Relaxed structures: GeSi9C4

Biaxial strain was applied to GeSi9C4 in the (100) plane. Positive strain is tensile. Indices refer to the conventional cell of the ordered crystal (Cm). The atoms and the rest of the lattice relaxed, so that the only stress is the imposed one.

GeSi9C4 (Cm), +0.5% biaxial strain in the (100) plane, relaxed in r2SCAN:
14
Lattice="0.0026 -3.4104 0.0001 -2.9671 1.7046 -6.892 8.4989 -0.0035 -0.0475" pbc="T T T"
C 1.886 -0.002 -5.973
Si 3.809 -0.003 -5.937
Si -1.37 -1.706 -4.878
Si 4.826 -1.708 -4.872
C -0.792 -0.001 -4.053
Si 1.16 -0.002 -4.14
Si 1.962 -1.707 -2.795
Ge 4.339 -1.708 -2.617
Si 7.054 -0.003 -2.263
C 5.174 -0.003 -1.818
Si 7.944 -1.708 -1.063
C 1.347 -1.706 -0.977
Si 2.068 -0.001 -0.246
Si 4.423 -0.002 -0.065

GeSi9C4 (Cm), +0.5% biaxial strain in the (100) plane, relaxed in PBEsol:
14
Lattice="0.0009 -3.3567 0.0003 -3.0152 1.6769 -6.9065 8.5317 0.0006 -0.0014" pbc="T T T"
C 1.847 -0.001 -5.961
Si 3.763 -0.001 -5.916
Si -1.396 -1.679 -4.893
Si 4.825 -1.679 -4.842
Si 1.116 -0.001 -4.154
C -0.821 -0.001 -4.064
Si 1.97 -1.679 -2.769
Ge 4.352 -1.679 -2.576
Si 7.065 0 -2.24
C 5.201 0 -1.784
C 1.344 -1.678 -0.962
Si 7.98 -1.678 -0.998
Si 2.085 0 -0.25
Si 4.439 0 -0.038

GeSi9C4 (Cm), +1% biaxial strain in the (100) plane, relaxed in r2SCAN:
14
Lattice="0.0026 -3.4274 0.0001 -2.977 1.7131 -6.8756 8.5412 -0.0036 -0.0542" pbc="T T T"
C 1.902 -0.003 -5.963
Si 3.831 -0.003 -5.925
Si -1.375 -1.715 -4.865
Si 4.855 -1.717 -4.871
Si 1.166 -0.002 -4.131
C -0.793 -0.001 -4.043
Si 1.973 -1.715 -2.792
Ge 4.362 -1.717 -2.617
Si 7.09 -0.003 -2.259
C 5.202 -0.003 -1.82
Si 7.985 -1.717 -1.068
C 1.353 -1.715 -0.975
Si 2.079 -0.001 -0.248
Si 4.446 -0.002 -0.07

GeSi9C4 (Cm), +1% biaxial strain in the (100) plane, relaxed in PBEsol:
14
Lattice="0.001 -3.3734 0.0005 -3.0235 1.6855 -6.8855 8.5742 0.0006 -0.0097" pbc="T T T"
C 1.864 -0.001 -5.948
Si 3.786 -0.001 -5.902
Si -1.399 -1.688 -4.876
Si 4.856 -1.687 -4.84
C -0.82 -0.001 -4.052
Si 1.124 -0.001 -4.14
Si 1.981 -1.687 -2.767
Ge 4.375 -1.687 -2.575
Si 7.1 0 -2.236
C 5.229 0 -1.786
C 1.35 -1.687 -0.96
Si 8.023 -1.686 -1.004
Si 2.096 0 -0.252
Si 4.462 0 -0.042

GeSi9C4 (Cm), +1.5% biaxial strain in the (100) plane, relaxed in r2SCAN:
14
Lattice="0.0026 -3.4444 0.0001 -2.9876 1.7217 -6.8602 8.5835 -0.0036 -0.06" pbc="T T T"
C 1.917 -0.002 -5.953
Si 3.853 -0.003 -5.914
Si -1.381 -1.723 -4.853
Si 4.883 -1.725 -4.869
Si 1.173 -0.002 -4.122
C -0.794 -0.001 -4.035
Si 1.984 -1.724 -2.79
Ge 4.385 -1.725 -2.615
Si 7.126 -0.004 -2.256
C 5.23 -0.003 -1.821
Si 8.026 -1.725 -1.072
C 1.359 -1.723 -0.974
Si 2.091 -0.001 -0.249
Si 4.469 -0.002 -0.073

GeSi9C4 (Cm), +1.5% biaxial strain in the (100) plane, relaxed in PBEsol:
14
Lattice="0.001 -3.3901 0.0005 -3.0318 1.6939 -6.8655 8.6166 0.0006 -0.018" pbc="T T T"
C 1.881 -0.001 -5.935
Si 3.809 -0.001 -5.889
Si -1.401 -1.696 -4.86
Si 4.887 -1.695 -4.839
Si 1.133 0 -4.127
C -0.82 -0.001 -4.041
Si 1.992 -1.695 -2.766
Ge 4.398 -1.695 -2.575
Si 7.136 0 -2.233
C 5.257 0 -1.788
C 1.357 -1.695 -0.958
Si 8.065 -1.694 -1.01
Si 2.107 0 -0.254
Si 4.484 0 -0.047

GeSi9C4 (Cm), +1.5% biaxial strain in the (100) plane, other dimensions held, relaxed in r2SCAN:
14
Lattice="0.0026 -3.4444 -0.0014 -3.0027 1.7186 -6.9052 8.5834 -0.0036 -0.0407" pbc="T T T"
C 1.906 -0.005 -5.981
Si 3.844 -0.006 -5.939
Si -1.392 -1.725 -4.885
Si 4.871 -1.728 -4.883
C -0.803 -0.002 -4.058
Si 1.165 -0.003 -4.142
Si 1.977 -1.725 -2.802
Ge 4.379 -1.726 -2.622
Si 7.122 -0.004 -2.253
C 5.224 -0.003 -1.819
Si 8.022 -1.726 -1.063
C 1.356 -1.723 -0.98
Si 2.089 -0.001 -0.244
Si 4.469 -0.002 -0.063

GeSi9C4 (Cm), +1.5% biaxial strain in the (100) plane, other dimensions held, relaxed in PBEsol:
14
Lattice="0.001 -3.3901 -0.0002 -3.0515 1.6924 -6.929 8.6166 0.0006 0.0065" pbc="T T T"
C 1.867 -0.002 -5.976
Si 3.798 -0.002 -5.926
Si -1.417 -1.697 -4.904
Si 4.869 -1.696 -4.858
Si 1.123 -0.001 -4.159
C -0.832 -0.002 -4.075
Si 1.983 -1.696 -2.781
Ge 4.391 -1.696 -2.583
Si 7.131 0 -2.233
C 5.25 0 -1.787
C 1.353 -1.695 -0.966
Si 8.059 -1.695 -0.999
Si 2.105 0 -0.247
Si 4.486 0 -0.034
